Relaxed structures: CdTe

In CdTe, a fraction x of the Cd atoms was replaced by Hg. Every composition used one cell of 12 atoms with 6 of these sites, and the atoms and the lattice relaxed.

CdTe (P63mc), relaxed in r2SCAN0 (our DFT code):
{"group": "P6_3mc", "cell": {"a": 4.612, "c": 7.56}, "sites": [["Cd", "2b", "1/3", "2/3", 0.4998], ["Te", "2b", "1/3", "2/3", 0.8745]]}

Cd5HgTe6 (P31m), relaxed in r2SCAN0 (our DFT code):
{"group": "P31m", "cell": {"a": 7.986, "c": 7.56}, "sites": [["Cd", "2b", "1/3", "2/3", 0], ["Cd", "3c", 0, 0.6667, 0.4996], ["Hg", "1a", 0, 0, 0.0006], ["Te", "1a", 0, 0, 0.3747], ["Te", "2b", "1/3", "2/3", 0.3744], ["Te", "3c", 0, 0.6668, 0.8743]]}

Cd5HgTe6 (P31m), relaxed in HSE06 (VASP):
{"group": "P31m", "cell": {"a": 8.03, "c": 7.601}, "sites": [["Cd", "2b", "1/3", "2/3", 0], ["Cd", "3c", 0, 0.6667, 0.4996], ["Hg", "1a", 0, 0, 0.0004], ["Te", "1a", 0, 0, 0.3747], ["Te", "2b", "1/3", "2/3", 0.3744], ["Te", "3c", 0, "2/3", 0.8743]]}

CdHg2Te3 (Cmc21), relaxed in r2SCAN+rVV10 (our DFT code):
{"group": "Cmc2_1", "cell": {"a": 13.807, "b": 7.973, "c": 7.569}, "sites": [["Cd", "4a", 0, 0.1664, 0.9998], ["Hg", "8b", 0.1669, 0.3329, 0.4996], ["Te", "4a", 0, 0.1662, 0.6267], ["Te", "8b", 0.1663, 0.3335, 0.1257]]}

CdHg2Te3 (Cmc21), relaxed in r2SCAN0 (our DFT code):
{"group": "Cmc2_1", "cell": {"a": 13.82, "b": 7.979, "c": 7.556}, "sites": [["Cd", "4a", 0, 0.1665, 0.4996], ["Hg", "8b", 0.1669, 0.3332, 0.0003], ["Te", "4a", 0, 0.167, 0.8741], ["Te", "8b", 0.1668, 0.3337, 0.3743]]}

CdHg5Te6 (P31m), relaxed in r2SCAN0 (our DFT code):
{"group": "P31m", "cell": {"a": 7.971, "c": 7.531}, "sites": [["Cd", "1a", 0, 0, 0.4997], ["Hg", "2b", "1/3", "2/3", 0.4982], ["Hg", "3c", 0, 0.3339, 0.9995], ["Te", "1a", 0, 0, 0.8755], ["Te", "2b", "1/3", "2/3", 0.8749], ["Te", "3c", 0, 0.3333, 0.3753]]}

HgTe (P63mc), relaxed in r2SCAN0 (our DFT code):
{"group": "P6_3mc", "cell": {"a": 4.6, "c": 7.536}, "sites": [["Hg", "2b", "1/3", "2/3", 0.5014], ["Te", "2b", "1/3", "2/3", 0.1243]]}
